Relaxed structures: Ca2CuFeO3Se

Films of Ca2CuFeO3Se with (100) faces were cut to different thicknesses. Each has the bulk's composition, and bare surfaces. The in-plane lattice was held at the bulk's, and all atoms relaxed.

Ca2CuFeO3Se (P4/nmm), spin-polarized, relaxed in PBEsol:
{"group": "P4/nmm", "origin": 2, "cell": {"a": 3.796, "c": 15.157}, "sites": [["Ca", "2c", 0.25, 0.25, 0.584], ["Ca", "2c", 0.25, 0.25, 0.8011], ["Cu", "2a", 0.25, 0.75, 0], ["Fe", "2c", 0.25, 0.25, 0.3125], ["O", "2c", 0.25, 0.25, 0.4381], ["O", "4f", 0.25, 0.75, 0.295], ["Se", "2c", 0.25, 0.25, 0.1045]]}

Ca2CuFeO3Se (P4/nmm), spin-polarized, relaxed in r2SCAN:
{"group": "P4/nmm", "origin": 2, "cell": {"a": 3.853, "c": 15.26}, "sites": [["Ca", "2c", 0.25, 0.25, 0.5848], ["Ca", "2c", 0.25, 0.25, 0.8006], ["Cu", "2a", 0.25, 0.75, 0], ["Fe", "2c", 0.25, 0.25, 0.3155], ["O", "2c", 0.25, 0.25, 0.4389], ["O", "4f", 0.25, 0.75, 0.2953], ["Se", "2c", 0.25, 0.25, 0.1039]]}

The (100) surface of Ca2CuFeO3Se (P4/nmm), 3.8 Å film, spin-polarized, relaxed in PBEsol:
16
Lattice="3.7959 0 0 0 15.1569 0 0 0 14.898" pbc="T T F"
O 0 10.199 5.375
Fe 1.898 9.852 5.602
Se 1.898 14.238 5.767
O 1.898 8.204 6.463
Ca 0 12.029 6.711
Cu 0 15.044 6.789
Ca 1.898 6.189 7.347
O 1.898 10.846 7.319
O 0 4.311 7.579
Ca 0 8.968 7.551
Cu 1.898 0.113 8.109
Ca 1.898 3.128 8.187
O 0 6.953 8.435
Se 0 0.919 9.131
Fe 0 5.305 9.296
O 1.898 4.958 9.523

The (100) surface of Ca2CuFeO3Se (P4/nmm), 5.7 Å film, spin-polarized, relaxed in PBEsol:
24
Lattice="3.7959 0 0 0 15.1569 0 0 0 16.7959" pbc="T T F"
Se 1.898 13.936 6.139
O 0 4.432 6.431
O 0 10.605 6.522
Ca 1.898 3.097 6.609
Fe 1.898 10.316 6.591
Ca 1.898 6.34 6.846
O 1.898 8.491 6.866
Cu 0 15.053 6.884
Se 0 1.752 8.398
O 1.898 4.536 8.398
Fe 0 4.58 8.398
O 0 6.576 8.398
Ca 0 8.842 8.398
O 1.898 10.961 8.398
Ca 0 12.168 8.398
Cu 1.898 14.601 8.398
Ca 1.898 6.34 9.95
O 1.898 8.491 9.93
Cu 0 15.053 9.912
Ca 1.898 3.097 10.187
Fe 1.898 10.316 10.205
O 0 10.605 10.274
O 0 4.432 10.365
Se 1.898 13.936 10.657

The (100) surface of Ca2CuFeO3Se (P4/nmm), 5.7 Å film, spin-polarized, relaxed in r2SCAN:
24
Lattice="3.8526 0 0 0 15.2618 0 0 0 16.7959" pbc="T T F"
Se 1.926 14.107 6.124
O 0 4.472 6.362
O 0 10.695 6.475
Ca 1.926 3.125 6.555
Fe 1.926 10.354 6.553
Ca 1.926 6.375 6.807
O 1.926 8.528 6.869
Cu 0 15.174 6.907
Se 0 1.816 8.398
Fe 0 4.638 8.398
O 1.926 4.558 8.398
O 0 6.599 8.398
Ca 0 8.882 8.398
O 1.926 10.993 8.398
Ca 0 12.203 8.398
Cu 1.926 14.646 8.398
O 1.926 8.528 9.927
Cu 0 15.174 9.889
Ca 1.926 6.375 9.989
Ca 1.926 3.125 10.241
Fe 1.926 10.354 10.243
O 0 10.695 10.32
O 0 4.472 10.434
Se 1.926 14.107 10.672

The (100) surface of Ca2CuFeO3Se (P4/nmm), 7.6 Å film, spin-polarized, relaxed in PBEsol:
32
Lattice="3.7959 0 0 0 15.1569 0 0 0 18.6939" pbc="T T F"
Se 1.898 14.011 6.108
O 0 10.497 6.281
Fe 1.898 10.142 6.421
O 0 4.345 6.657
Ca 1.898 3.023 6.808
Cu 0 15.122 6.815
O 1.898 8.375 6.946
Ca 1.898 6.215 7.101
Ca 0 12.182 7.883
O 1.898 10.915 8.215
Ca 0 8.788 8.318
Cu 1.898 15.118 8.397
Se 0 1.639 8.521
O 0 6.523 8.517
O 1.898 4.42 8.621
Fe 0 4.506 8.61
O 0 10.737 10.073
Fe 1.898 10.651 10.084
O 1.898 8.634 10.177
Se 1.898 13.518 10.173
Cu 0 0.039 10.296
Ca 1.898 6.369 10.376
O 0 4.242 10.479
Ca 1.898 2.975 10.81
Ca 0 8.942 11.593
O 0 6.782 11.748
Cu 1.898 0.035 11.879
Ca 0 12.134 11.886
O 1.898 10.812 12.037
Fe 0 5.015 12.273
O 1.898 4.66 12.412
Se 0 1.146 12.586

The (100) surface of Ca2CuFeO3Se (P4/nmm), 7.6 Å film, spin-polarized, relaxed in r2SCAN:
32
Lattice="3.8526 0 0 0 15.2618 0 0 0 18.6939" pbc="T T F"
Se 1.926 14.12 6.082
O 0 10.452 6.182
Fe 1.926 10.124 6.33
O 0 4.413 6.6
Ca 1.926 3.049 6.795
Cu 0 15.199 6.807
O 1.926 8.362 6.921
Ca 1.926 6.188 7.02
Ca 0 12.215 7.796
O 1.926 10.977 8.077
Ca 0 8.817 8.257
Cu 1.926 15.235 8.378
Se 0 1.646 8.518
O 1.926 4.422 8.644
O 0 6.541 8.556
Fe 0 4.625 8.659
Fe 1.926 10.636 10.035
O 1.926 8.721 10.138
O 0 10.84 10.05
Se 1.926 13.616 10.176
Cu 0 0.027 10.316
Ca 1.926 6.445 10.437
O 0 4.285 10.617
Ca 1.926 3.047 10.898
Ca 0 9.074 11.674
O 0 6.9 11.773
Cu 1.926 0.063 11.887
Ca 0 12.213 11.899
O 1.926 10.849 12.094
Fe 0 5.138 12.364
O 1.926 4.81 12.512
Se 0 1.142 12.612

The (100) surface of Ca2CuFeO3Se (P4/nmm), 9.5 Å film, spin-polarized, relaxed in PBEsol:
40
Lattice="3.7959 0 0 0 15.1569 0 0 0 20.5919" pbc="T T F"
Se 1.898 13.826 6.144
O 0 4.442 6.494
O 0 10.603 6.481
Ca 1.898 3.126 6.633
Fe 1.898 10.267 6.606
Cu 0 14.989 6.754
Ca 1.898 6.357 7.047
O 1.898 8.486 7.072
Ca 0 12.215 8.169
Se 0 1.613 8.334
Fe 0 4.577 8.436
O 1.898 10.942 8.432
Cu 1.898 14.997 8.363
O 1.898 4.485 8.45
O 0 6.575 8.537
Ca 0 8.868 8.532
Cu 0 0.019 10.296
Ca 1.898 2.918 10.296
O 0 4.249 10.296
Ca 1.898 6.361 10.296
O 1.898 8.61 10.296
Fe 1.898 10.605 10.296
O 0 10.698 10.296
Se 1.898 13.614 10.296
O 1.898 4.485 12.142
O 0 6.575 12.055
Ca 0 8.868 12.059
Fe 0 4.577 12.156
O 1.898 10.942 12.16
Cu 1.898 14.997 12.229
Se 0 1.613 12.258
Ca 0 12.215 12.423
Ca 1.898 6.357 13.545
O 1.898 8.486 13.52
Cu 0 14.989 13.838
Ca 1.898 3.126 13.959
Fe 1.898 10.267 13.986
O 0 4.442 14.097
O 0 10.603 14.111
Se 1.898 13.826 14.447

The (100) surface of Ca2CuFeO3Se (P4/nmm), 9.5 Å film, spin-polarized, relaxed in r2SCAN:
40
Lattice="3.8526 0 0 0 15.2618 0 0 0 20.5919" pbc="T T F"
Se 1.926 13.91 6.12
O 0 4.476 6.423
O 0 10.651 6.462
Ca 1.926 3.153 6.574
Fe 1.926 10.347 6.579
Cu 0 15.056 6.726
Ca 1.926 6.411 6.991
O 1.926 8.552 7.037
Ca 0 12.287 8.184
Se 0 1.628 8.293
Cu 1.926 15.104 8.322
O 1.926 4.523 8.419
Fe 0 4.644 8.392
O 1.926 11.028 8.389
O 0 6.63 8.493
Ca 0 8.922 8.465
Cu 0 0.037 10.296
Ca 1.926 2.969 10.296
O 0 4.312 10.296
Ca 1.926 6.383 10.296
O 1.926 8.658 10.296
Fe 1.926 10.576 10.296
O 0 10.763 10.296
Se 1.926 13.75 10.296
O 0 6.63 12.099
Ca 0 8.922 12.127
O 1.926 4.523 12.173
Fe 0 4.644 12.2
O 1.926 11.028 12.203
Se 0 1.628 12.299
Cu 1.926 15.104 12.27
Ca 0 12.287 12.408
Ca 1.926 6.411 13.601
O 1.926 8.552 13.555
Cu 0 15.056 13.866
Ca 1.926 3.153 14.018
Fe 1.926 10.347 14.013
O 0 10.651 14.13
O 0 4.476 14.168
Se 1.926 13.91 14.471
